Relaxed structures: MgV2O6

In MgV2O6, a fraction x of the V atoms was replaced by P. Every composition used one cell of 9 atoms with 2 of these sites, and the atoms and the lattice relaxed.

MgVPO6 (Cm), unstable to distortion according to a learned potential, relaxed in BLYP+U:
{"group": "Cm", "cell": {"a": 10.115, "b": 3.623, "c": 6.496, "beta": 99.36}, "sites": [["Mg", "2a", 0.4859, 0.5, 0.4573], ["O", "2a", 0.1111, 0.5, 0.6478], ["O", "2a", 0.1201, 0, 0.2702], ["O", "2a", 0.2488, 0, 0.9316], ["O", "2a", 0.2606, 0.5, 0.1307], ["O", "2a", 0.3846, 0.5, 0.7075], ["O", "2a", 0.3869, 0, 0.3403], ["P", "2a", 0.2514, 0, 0.1912], ["V", "2a", 0.2507, 0.5, 0.8234]]}

MgP2O6 (C2/m), unstable to distortion according to a learned potential, relaxed in r2SCAN:
{"group": "C2/m", "cell": {"a": 9.726, "b": 3.55, "c": 5.963, "beta": 100.88}, "sites": [["Mg", "2c", 0, 0, 0.5], ["O", "4i", 0.1098, 0, 0.2524], ["O", "4i", 0.1171, 0.5, 0.6544], ["O", "4i", 0.2474, 0, 0.9014], ["P", "4i", 0.2462, 0, 0.1783]]}
